Relaxed structures: Cd3SSeTe

In Cd3SSeTe, every Cd atom was replaced by Zn or Hg. Each began in the structure of Cd3SSeTe, and the atoms and the lattice relaxed within its symmetry.

Hg3SSeTe (P3m1), held on the lattice of Cd3SSeTe, relaxed in PBE (VASP):
{"group": "P3m1", "cell": {"a": 4.417, "c": 10.853}, "sites": [["Hg", "1a", 0, 0, 0.3564], ["Hg", "1b", "1/3", "2/3", 0.9885], ["Hg", "1c", "2/3", "1/3", 0.6574], ["S", "1a", 0, 0, 0.5919], ["Se", "1c", "2/3", "1/3", 0.906], ["Te", "1b", "1/3", "2/3", 0.2497]]}
